Relaxed structures from a DFT study of Ru on Al's site in AlF3 (R-3c)

They can include metastable forms and reference structures, such as a clean host or a free molecule. Learned potentials proposed many of the starting structures, and made any amorphous part.

A periodic cell (Al37F114Ru, charge +1, atomic moments summing to 2 μB), relaxed in r2SCAN:
152
Lattice="0 0 -12.4844 7.326 9.8692 4.1615 12.21 -1.4099 -4.1615" pbc="T T T"
F 12.802 0.026 -15.541
Al 12.2 1.482 -14.501
F 6.316 0.33 -13.524
F 11.198 0.338 -13.547
F 8.761 1.055 -13.531
F 13.627 1.097 -13.488
F 11.749 2.857 -13.498
Ru 0.004 0.002 -12.483
Al 4.881 0 -12.485
Al 9.762 0 -12.474
Al 12.21 4.26 -12.458
F 3.412 -0.352 -11.46
F 10.195 1.417 -11.452
F 8.336 3.144 -11.459
F 5.892 3.885 -11.459
F 10.784 -1.061 -11.446
F 8.331 -0.335 -11.436
F 5.28 1.404 -11.44
F 3.44 3.154 -11.444
F 13.22 3.171 -11.437
F 10.775 3.911 -11.429
F 15.668 3.909 -11.434
F 12.636 5.658 -11.428
F 15.647 7.379 -11.425
F 17.971 8.254 -11.377
Al 4.871 2.83 -10.411
Al 9.764 2.826 -10.406
Al 14.654 2.827 -10.399
Al 12.209 7.066 -10.396
Al 17.04 7.012 -10.349
F 2.025 0.005 -9.381
F 6.883 0.009 -9.379
F 11.799 -0.001 -9.359
F 13.65 1.749 -9.353
F 3.86 1.76 -9.367
F 8.747 1.757 -9.369
F 6.303 2.497 -9.378
F 11.197 2.484 -9.368
F 4.459 4.239 -9.365
F 9.331 4.247 -9.373
F 6.317 5.975 -9.384
F 11.176 6.004 -9.365
F 11.776 8.47 -9.362
F 14.217 4.224 -9.35
F 16.072 5.933 -9.34
F 8.717 6.747 -9.338
F 13.634 6.71 -9.349
F 16.653 8.432 -9.321
Al 2.446 1.416 -8.311
Al 7.298 1.427 -8.349
Al 12.208 1.413 -8.331
Al 4.884 5.646 -8.322
Al 9.761 5.644 -8.322
Al 14.629 5.628 -8.301
F 3.456 0.332 -7.29
F 8.279 0.325 -7.312
F 13.214 0.34 -7.257
F 1.015 1.063 -7.284
F 5.878 1.079 -7.298
F 10.744 1.068 -7.321
F 2.868 2.824 -7.274
F 7.742 2.824 -7.296
F 12.617 2.81 -7.276
F 5.904 4.599 -7.281
F 10.769 4.572 -7.282
F 15.647 4.558 -7.271
F 8.337 5.314 -7.282
F 13.204 5.296 -7.269
F 15.064 7.046 -7.276
F 5.318 7.097 -7.306
F 10.193 7.05 -7.263
F 13.2 8.794 -7.274
F 8.283 8.667 -7.195
Al 9.693 0.026 -6.308
Al 0 0 -6.242
Al 4.891 0 -6.245
Al 7.338 4.236 -6.248
Al 12.197 4.224 -6.237
Al 9.842 8.434 -6.177
Al 14.645 8.46 -6.239
F 11.251 -0.21 -5.29
F 6.336 -0.335 -5.211
F 4.472 1.414 -5.208
F 9.342 1.409 -5.221
F 14.219 1.363 -5.179
F 11.199 3.146 -5.202
F 6.332 3.163 -5.215
F 3.889 3.901 -5.214
F 8.767 3.888 -5.202
F 13.633 3.861 -5.203
F 6.919 5.649 -5.208
F 11.794 5.635 -5.189
F 16.668 5.635 -5.21
F 8.792 7.391 -5.164
F 13.658 7.381 -5.187
F 18.521 7.397 -5.2
F 6.321 8.119 -5.228
F 11.256 8.135 -5.173
F 16.08 8.128 -5.195
Al 4.907 2.831 -4.184
Al 9.775 2.815 -4.163
Al 14.651 2.813 -4.162
Al 7.328 7.046 -4.154
Al 17.089 7.044 -4.174
Al 12.238 7.033 -4.136
F 2.883 0.028 -3.165
F 7.76 -0.01 -3.123
F 5.902 1.749 -3.136
F 10.818 1.712 -3.146
F 3.463 2.526 -3.144
F 8.36 2.455 -3.12
F 13.218 2.486 -3.101
F 5.319 4.236 -3.135
F 10.205 4.213 -3.112
F 15.078 4.221 -3.12
F 8.339 5.975 -3.116
F 13.233 5.963 -3.107
F 5.886 6.711 -3.131
F 10.789 6.702 -3.116
F 15.676 6.7 -3.117
F 7.737 8.461 -3.125
F 12.654 8.45 -3.106
F 17.511 8.454 -3.102
Al 2.496 1.446 -2.135
Al 7.327 1.393 -2.089
Al 4.882 5.633 -2.086
Al 9.773 5.634 -2.079
Al 14.665 5.63 -2.074
F 1.566 0.202 -1.108
F 3.889 1.08 -1.06
F 6.901 2.801 -1.057
F 8.761 4.548 -1.056
F 3.867 4.551 -1.05
F 13.644 4.575 -1.025
F 6.315 5.289 -1.047
F 11.2 5.316 -1.026
F 16.096 5.306 -1.041
F 9.341 7.042 -1.032
F 14.257 7.055 -1.045
F 11.206 8.795 -1.049
F 16.125 8.81 -1.024
F 8.752 9.52 -1.039
Al 7.326 4.2 -0.026
Al 9.774 8.459 -0.01
Al 14.655 8.46 0
F 7.787 5.602 1.013
F 5.909 7.364 1.004
F 10.775 7.405 1.046
F 13.22 8.129 1.039
F 8.338 8.122 1.062
Al 7.337 6.977 2.016
F 6.735 8.434 3.056

A periodic cell (Al37F114Ru, atomic moments summing to 1 μB), relaxed in r2SCAN:
152
Lattice="0 0 -12.4844 7.326 9.8692 4.1615 12.21 -1.4099 -4.1615" pbc="T T T"
F 12.822 0.087 -15.509
Al 12.218 1.455 -14.528
F 6.323 0.332 -13.518
F 11.194 0.344 -13.531
F 8.757 1.057 -13.525
F 13.635 1.128 -13.452
F 11.761 2.845 -13.509
Al 4.878 0.004 -12.485
Al 9.762 -0.002 -12.476
Al 12.21 4.247 -12.472
F 3.428 -0.353 -11.458
F 8.335 3.15 -11.45
F 5.893 3.883 -11.45
F 10.783 -1.062 -11.442
F 8.332 -0.327 -11.424
F 5.286 1.406 -11.435
F 10.189 1.414 -11.447
F 3.443 3.163 -11.439
F 13.226 3.171 -11.442
F 10.776 3.904 -11.438
F 15.667 3.898 -11.441
F 12.635 5.652 -11.439
F 15.616 7.363 -11.416
F 17.932 8.24 -11.35
Al 4.874 2.825 -10.403
Al 9.767 2.825 -10.406
Al 14.657 2.823 -10.401
Al 17.051 7.034 -10.366
Al 12.21 7.061 -10.404
F 2.026 0.003 -9.37
F 6.89 0.005 -9.369
F 11.798 0 -9.365
F 3.863 1.756 -9.363
F 8.751 1.76 -9.365
F 13.646 1.752 -9.36
F 6.306 2.488 -9.368
F 11.209 2.49 -9.383
F 4.452 4.227 -9.356
F 9.341 4.239 -9.367
F 14.222 4.225 -9.358
F 6.316 5.926 -9.39
F 11.187 5.994 -9.371
F 13.636 6.707 -9.357
F 11.786 8.469 -9.368
F 16.076 5.944 -9.347
F 8.733 6.724 -9.349
F 16.627 8.425 -9.291
Al 2.442 1.416 -8.315
Al 7.311 1.418 -8.335
Al 12.205 1.414 -8.331
Al 4.889 5.643 -8.324
Al 9.768 5.646 -8.322
Al 14.637 5.631 -8.311
F 10.724 1.093 -7.355
F 3.456 0.337 -7.285
F 8.301 0.328 -7.298
F 13.22 0.347 -7.276
F 1.015 1.062 -7.28
F 5.886 1.075 -7.289
F 2.876 2.817 -7.262
F 7.742 2.823 -7.288
F 12.62 2.814 -7.282
F 5.9 4.588 -7.274
F 10.775 4.559 -7.29
F 15.65 4.56 -7.277
F 8.343 5.306 -7.278
F 13.208 5.297 -7.278
F 10.236 7.022 -7.255
F 15.061 7.048 -7.28
F 5.305 7.077 -7.296
F 13.21 8.8 -7.279
F 8.317 8.589 -7.188
Al 9.733 0.029 -6.279
Al 0 0 -6.242
Al 4.889 -0.002 -6.245
Al 7.335 4.235 -6.242
Al 12.2 4.224 -6.242
Al 9.803 8.43 -6.205
Al 14.647 8.462 -6.24
F 11.219 -0.13 -5.296
F 6.326 -0.341 -5.206
F 4.475 1.411 -5.205
F 9.3 1.437 -5.229
F 14.231 1.382 -5.188
F 6.328 3.163 -5.207
F 11.192 3.153 -5.207
F 3.886 3.899 -5.208
F 8.761 3.901 -5.194
F 13.635 3.872 -5.21
F 6.916 5.645 -5.202
F 11.793 5.636 -5.196
F 16.66 5.643 -5.222
F 13.65 7.384 -5.196
F 18.521 7.397 -5.204
F 6.316 8.112 -5.209
F 11.235 8.131 -5.186
F 16.08 8.122 -5.199
F 8.812 7.366 -5.129
Al 4.899 2.828 -4.174
Al 9.768 2.813 -4.162
Al 14.647 2.817 -4.161
Al 7.331 7.046 -4.154
Al 17.094 7.044 -4.17
Al 12.225 7.041 -4.15
F 2.909 0.035 -3.194
F 7.75 -0.01 -3.117
F 10.802 1.736 -3.135
F 5.9 1.752 -3.128
F 3.46 2.516 -3.138
F 8.349 2.465 -3.113
F 13.22 2.533 -3.094
F 5.314 4.234 -3.127
F 10.194 4.22 -3.117
F 15.084 4.232 -3.129
F 8.327 5.97 -3.101
F 13.23 5.971 -3.117
F 5.89 6.707 -3.125
F 10.786 6.699 -3.12
F 15.673 6.703 -3.121
F 7.738 8.459 -3.119
F 12.646 8.454 -3.115
F 17.51 8.456 -3.115
Al 2.485 1.426 -2.119
Al 7.326 1.399 -2.081
Al 4.879 5.637 -2.083
Al 9.768 5.634 -2.079
Al 14.662 5.634 -2.081
F 1.604 0.219 -1.134
F 3.92 1.097 -1.068
F 11.204 8.787 -1.06
F 6.901 2.808 -1.046
F 3.869 4.561 -1.044
F 8.76 4.555 -1.046
F 13.643 4.576 -1.034
F 6.31 5.288 -1.043
F 11.201 5.31 -1.034
F 16.093 5.296 -1.046
F 9.347 7.045 -1.038
F 14.249 7.053 -1.049
F 16.108 8.813 -1.026
F 8.753 9.521 -1.043
Ru 0 0 0.001
Al 7.326 4.212 -0.012
Al 9.773 8.462 -0.009
Al 14.657 8.456 0
F 7.775 5.614 1.025
F 5.901 7.331 0.967
F 10.779 7.403 1.041
F 8.342 8.115 1.046
F 13.213 8.127 1.033
Al 7.318 7.004 2.043
F 6.714 8.372 3.025

A periodic cell (Al37F114Ru, charge +2, atomic moments summing to 2.9 μB), relaxed in r2SCAN:
152
Lattice="0 0 -12.4844 7.326 9.8692 4.1615 12.21 -1.4099 -4.1615" pbc="T T T"
F 12.813 -0.01 -15.571
Al 12.18 1.535 -14.466
F 11.202 0.334 -13.566
F 6.303 0.33 -13.535
F 8.757 1.044 -13.536
F 13.612 1.082 -13.506
F 11.726 2.886 -13.478
Al 4.885 -0.004 -12.484
Al 9.759 0.004 -12.47
Al 12.209 4.282 -12.438
F 10.786 -1.058 -11.451
F 3.385 -0.358 -11.469
F 10.2 1.418 -11.458
F 8.335 3.128 -11.471
F 5.891 3.883 -11.472
F 8.329 -0.354 -11.448
F 5.266 1.403 -11.449
F 3.432 3.15 -11.448
F 13.215 3.175 -11.432
F 10.774 3.924 -11.412
F 15.666 3.92 -11.434
F 12.646 5.669 -11.414
F 15.679 7.393 -11.425
F 18.02 8.282 -11.41
Al 4.868 2.834 -10.42
Al 9.758 2.826 -10.409
Al 14.652 2.831 -10.398
Al 12.214 7.07 -10.387
Al 17 6.96 -10.303
F 2.013 0.002 -9.405
F 6.873 0.014 -9.396
F 11.803 0 -9.356
F 3.851 1.765 -9.374
F 8.742 1.753 -9.375
F 6.297 2.508 -9.392
F 11.184 2.48 -9.359
F 4.46 4.246 -9.374
F 9.322 4.249 -9.373
F 6.322 5.996 -9.382
F 11.174 6.01 -9.357
F 11.77 8.472 -9.358
F 13.654 1.745 -9.348
F 14.202 4.215 -9.336
F 16.056 5.893 -9.316
F 13.634 6.709 -9.335
F 8.709 6.759 -9.337
F 16.677 8.429 -9.345
Al 7.279 1.436 -8.369
Al 2.449 1.417 -8.309
Al 12.208 1.419 -8.336
Al 4.879 5.641 -8.323
Al 9.765 5.636 -8.322
Al 14.606 5.612 -8.276
F 3.453 0.326 -7.297
F 8.247 0.32 -7.329
F 1.017 1.057 -7.29
F 5.867 1.087 -7.31
F 10.753 1.051 -7.301
F 2.856 2.832 -7.285
F 7.743 2.826 -7.311
F 12.608 2.807 -7.27
F 15.634 4.549 -7.25
F 5.907 4.608 -7.289
F 10.763 4.576 -7.271
F 8.337 5.322 -7.287
F 13.186 5.298 -7.253
F 15.062 7.037 -7.269
F 5.324 7.117 -7.308
F 10.178 7.063 -7.263
F 13.192 8.787 -7.272
F 13.215 0.335 -7.241
F 8.236 8.644 -7.247
Al 9.644 0.037 -6.342
Al 7.345 4.236 -6.259
Al 0 0 -6.242
Al 4.894 0.005 -6.248
Al 12.19 4.223 -6.225
Al 14.642 8.454 -6.236
Al 9.891 8.423 -6.142
F 6.344 -0.328 -5.212
F 11.298 -0.185 -5.236
F 14.212 1.343 -5.176
F 4.473 1.422 -5.215
F 9.357 1.397 -5.221
F 11.198 3.137 -5.197
F 6.349 3.162 -5.231
F 3.901 3.911 -5.234
F 8.773 3.884 -5.213
F 13.628 3.852 -5.195
F 11.793 5.633 -5.173
F 16.68 5.627 -5.199
F 6.928 5.652 -5.214
F 8.782 7.409 -5.183
F 13.669 7.372 -5.175
F 18.519 7.402 -5.195
F 6.321 8.125 -5.244
F 11.288 8.14 -5.155
F 16.082 8.133 -5.187
Al 4.929 2.847 -4.208
Al 9.771 2.823 -4.162
Al 14.657 2.818 -4.161
Al 17.087 7.043 -4.175
Al 7.327 7.04 -4.148
Al 12.256 7.024 -4.115
F 3.479 2.565 -3.167
F 2.86 0.031 -3.14
F 7.766 -0.012 -3.126
F 10.827 1.7 -3.147
F 5.902 1.75 -3.15
F 8.362 2.449 -3.128
F 13.214 2.464 -3.102
F 5.334 4.244 -3.148
F 10.214 4.211 -3.111
F 15.075 4.213 -3.11
F 8.351 5.98 -3.125
F 13.238 5.952 -3.092
F 5.881 6.715 -3.137
F 10.794 6.706 -3.109
F 15.685 6.695 -3.11
F 12.663 8.446 -3.089
F 7.732 8.46 -3.129
F 17.522 8.458 -3.079
Al 2.535 1.497 -2.18
Al 7.322 1.39 -2.097
Al 4.883 5.628 -2.087
Al 9.778 5.634 -2.075
Al 14.668 5.626 -2.065
F 1.518 0.176 -1.074
F 3.858 1.067 -1.06
F 6.89 2.791 -1.07
F 3.87 4.539 -1.05
F 8.762 4.536 -1.073
F 6.321 5.285 -1.053
F 13.645 4.577 -1.012
F 11.201 5.332 -1.014
F 16.104 5.31 -1.036
F 9.335 7.041 -1.026
F 14.27 7.057 -1.035
F 11.207 8.813 -1.036
F 16.151 8.817 -1.014
F 8.75 9.517 -1.033
Ru 0.007 0.001 -0.005
Al 7.327 4.177 -0.046
Al 9.777 8.456 -0.013
Al 14.65 8.464 -0.001
F 7.809 5.573 0.994
F 5.923 7.377 1.022
F 10.779 7.416 1.052
F 8.334 8.126 1.081
F 13.233 8.129 1.051
Al 7.356 6.925 1.982
F 6.721 8.469 3.087

A periodic cell (Al15F48Ru, charge +2, net moment 3 μB), relaxed in HSE06:
64
Lattice="-4.884 -8.4593 0 -9.768 0 0 -4.884 -2.8198 -8.323" pbc="T T T"
F -14.291 -9.885 -7.278
F -9.176 -9.89 -7.259
F -11.13 -8.156 -7.338
F -16.064 -8.058 -7.278
F -13.596 -7.436 -7.28
F -6.907 -5.564 -7.338
F -13.742 -4.026 -7.262
F -11.264 -3.202 -7.34
F -6.381 -3.005 -7.263
F -8.741 -7.392 -7.24
F -11.796 -5.652 -7.24
F -8.762 -3.875 -7.239
Al -14.65 -8.459 -6.24
Al -9.796 -8.345 -6.161
Al -12.094 -4.261 -6.161
Al -7.408 -4.312 -6.161
F -10.786 -9.528 -5.259
F -5.887 -4.578 -5.26
F -12.624 -2.811 -5.26
F -15.698 -9.488 -5.201
F -13.234 -8.853 -5.202
F -8.383 -8.774 -5.16
F -15.016 -7.036 -5.201
F -10.314 -6.989 -5.191
F -8.322 -5.439 -5.189
F -13.172 -5.268 -5.16
F -10.661 -4.489 -5.19
F -7.741 -2.874 -5.161
Al -14.65 -5.64 -4.163
Al -9.766 -5.64 -4.163
Al -12.208 -1.41 -4.163
Al -7.324 -1.41 -4.163
F -11.791 -8.405 -3.165
F -6.36 -6.011 -3.166
F -11.148 -2.505 -3.166
F -6.908 -8.468 -3.065
F -8.871 -6.79 -3.135
F -13.644 -6.701 -3.066
F -11.21 -5.84 -3.137
F -9.217 -4.291 -3.135
F -4.515 -4.243 -3.124
F -6.297 -2.426 -3.124
F -8.745 -1.751 -3.066
F -3.834 -1.791 -3.125
Al -12.123 -6.966 -2.165
Al -7.438 -7.018 -2.164
Al -9.736 -2.935 -2.165
Al -4.881 -2.82 -2.085
F -13.151 -8.274 -1.063
F -10.77 -7.404 -1.086
F -5.79 -7.253 -1.064
F -7.736 -5.627 -1.086
F -10.79 -3.887 -1.085
F -10.356 -1.389 -1.066
F -8.268 -8.077 -0.986
F -12.624 -5.716 -0.988
F -5.935 -3.844 -1.046
F -3.467 -3.221 -1.048
F -8.401 -3.123 -0.987
F -5.24 -1.394 -1.047
Al -12.208 -4.23 -0.001
Al -7.324 -4.23 -0.001
Al -4.882 0 -0.001
Ru 0 0 0.001

A periodic cell (Al15F48Ru, charge +1, net moment 2 μB), relaxed in HSE06:
64
Lattice="-4.884 -8.4593 0 -9.768 0 0 -4.884 -2.8198 -8.323" pbc="T T T"
F -14.272 -9.88 -7.278
F -16.068 -8.075 -7.277
F -11.148 -8.147 -7.327
F -13.608 -7.424 -7.279
F -8.742 -7.381 -7.251
F -6.909 -5.589 -7.324
F -11.243 -3.189 -7.324
F -9.193 -9.851 -7.231
F -11.784 -5.66 -7.248
F -13.691 -4.013 -7.21
F -8.783 -3.886 -7.247
F -6.432 -3.039 -7.227
Al -14.649 -8.46 -6.242
Al -9.778 -8.392 -6.192
Al -12.14 -4.255 -6.19
Al -7.375 -4.267 -6.197
F -15.687 -9.498 -5.203
F -10.786 -9.533 -5.245
F -13.231 -8.841 -5.206
F -8.366 -8.772 -5.156
F -15.027 -7.042 -5.204
F -10.259 -7.013 -5.199
F -8.327 -5.375 -5.196
F -13.173 -5.287 -5.15
F -5.884 -4.579 -5.244
F -10.709 -4.522 -5.193
F -12.622 -2.809 -5.238
F -7.758 -2.863 -5.146
Al -14.65 -5.64 -4.163
Al -9.765 -5.639 -4.162
Al -12.208 -1.41 -4.163
Al -7.324 -1.41 -4.163
F -11.773 -8.416 -3.18
F -6.359 -5.992 -3.175
F -11.165 -2.508 -3.17
F -6.91 -8.47 -3.087
F -8.822 -6.757 -3.132
F -13.648 -6.699 -3.082
F -11.204 -5.904 -3.13
F -9.272 -4.265 -3.126
F -4.504 -4.237 -3.122
F -6.3 -2.438 -3.12
F -3.845 -1.782 -3.122
F -8.745 -1.746 -3.08
Al -12.157 -7.012 -2.129
Al -7.391 -7.025 -2.135
Al -9.754 -2.887 -2.133
Al -4.882 -2.819 -2.084
F -13.1 -8.24 -1.099
F -10.749 -7.393 -1.078
F -5.84 -7.266 -1.116
F -7.748 -5.62 -1.077
F -10.79 -3.899 -1.075
F -10.339 -1.428 -1.094
F -8.289 -8.09 -1.002
F -12.622 -5.691 -1.001
F -5.924 -3.856 -1.046
F -3.464 -3.204 -1.048
F -8.383 -3.132 -0.998
F -5.26 -1.399 -1.048
Al -12.208 -4.23 -0.001
Al -7.324 -4.23 -0.001
Ru -9.769 -0.002 -0.003
Al -4.882 0 -0.001

A periodic cell (Al15F48Ru, net moment 1 μB), relaxed in HSE06:
64
Lattice="-4.884 -8.4593 0 -9.768 0 0 -4.884 -2.8198 -8.323" pbc="T T T"
F -14.264 -9.878 -7.274
F -16.073 -8.085 -7.273
F -11.162 -8.136 -7.318
F -13.616 -7.416 -7.275
F -6.908 -5.601 -7.319
F -11.23 -3.184 -7.32
F -9.168 -9.789 -7.198
F -8.741 -7.343 -7.249
F -11.754 -5.678 -7.248
F -13.657 -4.084 -7.199
F -8.804 -3.899 -7.248
F -6.473 -3.048 -7.2
Al -14.65 -8.46 -6.243
Al -9.76 -8.422 -6.217
Al -12.178 -4.254 -6.217
Al -7.36 -4.243 -6.217
F -15.682 -9.498 -5.206
F -10.79 -9.534 -5.236
F -13.233 -8.836 -5.209
F -15.031 -7.045 -5.206
F -10.229 -7.029 -5.201
F -8.33 -5.345 -5.2
F -5.88 -4.58 -5.237
F -10.738 -4.543 -5.2
F -12.626 -2.804 -5.237
F -8.356 -8.75 -5.128
F -13.164 -5.304 -5.126
F -7.774 -2.863 -5.127
Al -14.65 -5.64 -4.163
Al -9.766 -5.64 -4.163
Al -12.208 -1.41 -4.163
Al -7.324 -1.41 -4.163
F -11.757 -8.416 -3.198
F -6.367 -5.976 -3.199
F -11.176 -2.529 -3.198
F -6.905 -8.475 -3.088
F -13.651 -6.699 -3.088
F -8.793 -6.736 -3.126
F -11.202 -5.934 -3.126
F -9.303 -4.25 -3.125
F -4.5 -4.234 -3.119
F -6.299 -2.443 -3.117
F -3.849 -1.781 -3.119
F -8.742 -1.745 -3.09
Al -12.172 -7.036 -2.108
Al -7.353 -7.025 -2.108
Al -9.772 -2.857 -2.108
Al -4.882 -2.82 -2.082
F -13.058 -8.231 -1.125
F -10.727 -7.381 -1.078
F -5.874 -7.195 -1.126
F -7.777 -5.601 -1.078
F -10.791 -3.936 -1.076
F -5.916 -3.864 -1.05
F -3.459 -3.195 -1.053
F -10.364 -1.49 -1.128
F -5.267 -1.401 -1.051
F -8.301 -8.095 -1.005
F -12.623 -5.678 -1.007
F -8.369 -3.143 -1.007
Al -12.208 -4.23 -0.001
Al -7.324 -4.23 -0.001
Ru -9.766 0 -0.001
Al -4.882 0 -0.001

A periodic cell (Al15F48Ru, charge -1), relaxed in HSE06:
64
Lattice="-4.884 -8.4593 0 -9.768 0 0 -4.884 -2.8198 -8.323" pbc="T T T"
F -14.256 -9.879 -7.268
F -16.077 -8.091 -7.267
F -11.169 -8.135 -7.316
F -13.619 -7.41 -7.27
F -6.905 -5.607 -7.317
F -11.226 -3.18 -7.318
F -9.11 -9.741 -7.175
F -8.742 -7.303 -7.246
F -11.72 -5.696 -7.245
F -13.646 -4.158 -7.175
F -8.837 -3.92 -7.246
F -6.543 -3.021 -7.176
Al -14.65 -8.46 -6.245
Al -9.744 -8.443 -6.234
Al -12.204 -4.257 -6.234
Al -7.349 -4.219 -6.234
F -15.68 -9.497 -5.21
F -10.791 -9.542 -5.237
F -13.234 -8.835 -5.213
F -15.031 -7.047 -5.21
F -10.214 -7.037 -5.204
F -8.33 -5.328 -5.204
F -10.752 -4.552 -5.203
F -5.872 -4.578 -5.239
F -12.632 -2.799 -5.238
F -8.35 -8.725 -5.092
F -13.145 -5.321 -5.09
F -7.798 -2.871 -5.092
Al -14.65 -5.64 -4.163
Al -9.766 -5.639 -4.163
Al -12.208 -1.41 -4.163
Al -7.324 -1.41 -4.163
F -11.733 -8.408 -3.234
F -6.386 -5.958 -3.235
F -11.182 -2.554 -3.233
F -6.899 -8.48 -3.087
F -13.659 -6.701 -3.087
F -8.779 -6.727 -3.122
F -11.201 -5.951 -3.122
F -9.317 -4.242 -3.122
F -4.501 -4.232 -3.115
F -6.298 -2.444 -3.112
F -3.852 -1.782 -3.116
F -8.74 -1.737 -3.089
Al -12.183 -7.06 -2.091
Al -7.327 -7.022 -2.092
Al -9.788 -2.836 -2.091
Al -4.882 -2.819 -2.08
F -10.423 -1.539 -1.15
F -12.988 -8.258 -1.149
F -10.695 -7.359 -1.08
F -5.886 -7.122 -1.15
F -7.812 -5.583 -1.08
F -10.79 -3.976 -1.079
F -5.913 -3.869 -1.056
F -3.455 -3.188 -1.058
F -5.275 -1.4 -1.057
F -8.306 -8.099 -1.008
F -12.626 -5.672 -1.009
F -8.363 -3.144 -1.01
Al -12.208 -4.23 -0.001
Al -7.324 -4.23 -0.001
Ru -9.764 -0.002 -0.003
Al -4.882 0 -0.001

A periodic cell (Al15F48Ru, charge -2, net moment 3 μB), relaxed in HSE06:
64
Lattice="-4.884 -8.4593 0 -9.768 0 0 -4.884 -2.8198 -8.323" pbc="T T T"
F -14.274 -9.89 -7.251
F -16.076 -8.073 -7.252
F -11.152 -8.144 -7.326
F -13.602 -7.421 -7.257
F -6.903 -5.587 -7.328
F -11.243 -3.192 -7.33
F -8.747 -7.215 -7.233
F -11.644 -5.736 -7.231
F -8.908 -3.968 -7.235
F -8.897 -9.604 -7.109
F -13.641 -4.415 -7.102
F -6.763 -2.901 -7.104
Al -14.649 -8.46 -6.25
Al -9.719 -8.427 -6.232
Al -12.206 -4.286 -6.232
Al -7.373 -4.205 -6.233
F -10.784 -9.561 -5.261
F -5.859 -4.563 -5.262
F -12.649 -2.792 -5.267
F -15.697 -9.47 -5.216
F -13.244 -8.863 -5.224
F -14.995 -7.04 -5.224
F -10.228 -7.03 -5.203
F -8.331 -5.344 -5.205
F -10.739 -4.545 -5.205
F -8.366 -8.672 -4.992
F -13.09 -5.328 -4.986
F -7.836 -2.913 -4.991
Al -14.65 -5.64 -4.163
Al -9.766 -5.64 -4.163
Al -12.208 -1.41 -4.163
Al -7.324 -1.41 -4.163
F -11.696 -8.366 -3.334
F -6.442 -5.952 -3.339
F -11.166 -2.607 -3.333
F -6.882 -8.487 -3.059
F -13.672 -6.717 -3.064
F -8.793 -6.734 -3.121
F -11.201 -5.936 -3.12
F -9.304 -4.249 -3.122
F -4.536 -4.239 -3.102
F -6.288 -2.416 -3.102
F -3.834 -1.809 -3.11
F -8.748 -1.718 -3.064
Al -12.159 -7.074 -2.093
Al -7.326 -6.993 -2.093
Al -9.813 -2.852 -2.094
Al -4.882 -2.819 -2.075
F -12.769 -8.378 -1.222
F -5.891 -6.865 -1.223
F -10.634 -1.674 -1.217
F -10.624 -7.312 -1.09
F -7.888 -5.543 -1.094
F -10.785 -4.064 -1.093
F -5.929 -3.858 -1.069
F -3.455 -3.206 -1.073
F -5.257 -1.389 -1.075
F -8.289 -8.087 -0.995
F -12.628 -5.692 -0.998
F -8.38 -3.136 -1
Al -12.208 -4.23 -0.001
Al -7.324 -4.23 -0.001
Ru -9.766 0 0
Al -4.882 0 -0.001

A periodic cell (Al15F48Ru, charge +2, net moment 3 μB), relaxed in DD-RSH-CAM:
64
Lattice="-4.884 -8.4593 0 -9.768 0 0 -4.884 -2.8198 -8.323" pbc="T T T"
F -11.06 -8.058 -7.357
F -7.027 -5.552 -7.357
F -11.213 -3.312 -7.359
F -14.446 -9.884 -7.282
F -9.282 -9.891 -7.269
F -15.986 -7.925 -7.281
F -13.52 -7.571 -7.284
F -13.691 -3.932 -7.271
F -6.326 -3.095 -7.271
F -8.664 -7.488 -7.212
F -11.918 -5.671 -7.211
F -8.717 -3.761 -7.211
Al -14.65 -8.459 -6.242
Al -9.789 -8.345 -6.162
Al -12.097 -4.266 -6.162
Al -7.411 -4.307 -6.162
F -10.864 -9.435 -5.285
F -5.93 -4.693 -5.285
F -12.503 -2.79 -5.286
F -15.776 -9.351 -5.201
F -13.313 -8.99 -5.203
F -14.858 -7.036 -5.203
F -10.213 -6.993 -5.188
F -8.368 -5.349 -5.186
F -10.715 -4.575 -5.188
F -8.461 -8.872 -5.134
F -13.218 -5.151 -5.133
F -7.617 -2.893 -5.134
Al -14.65 -5.64 -4.163
Al -9.766 -5.64 -4.163
Al -12.208 -1.41 -4.163
Al -7.324 -1.41 -4.163
F -11.915 -8.386 -3.191
F -6.314 -6.129 -3.193
F -11.071 -2.407 -3.191
F -8.817 -6.704 -3.138
F -11.163 -5.93 -3.139
F -9.319 -4.286 -3.137
F -4.674 -4.243 -3.122
F -6.219 -2.29 -3.122
F -3.755 -1.928 -3.125
F -7.028 -8.489 -3.039
F -13.602 -6.587 -3.04
F -8.668 -1.844 -3.041
Al -12.12 -6.972 -2.164
Al -7.434 -7.013 -2.163
Al -9.742 -2.934 -2.164
Al -4.882 -2.82 -2.083
F -13.205 -8.184 -1.055
F -10.815 -7.518 -1.114
F -5.841 -7.347 -1.055
F -7.613 -5.609 -1.115
F -10.868 -3.791 -1.113
F -10.25 -1.388 -1.057
F -8.318 -7.967 -0.966
F -12.504 -5.728 -0.969
F -6.012 -3.708 -1.042
F -3.545 -3.354 -1.044
F -8.472 -3.222 -0.969
F -5.085 -1.395 -1.044
Al -12.208 -4.23 -0.001
Al -7.324 -4.23 -0.001
Ru -9.766 0 -0.001
Al -4.882 0 -0.001
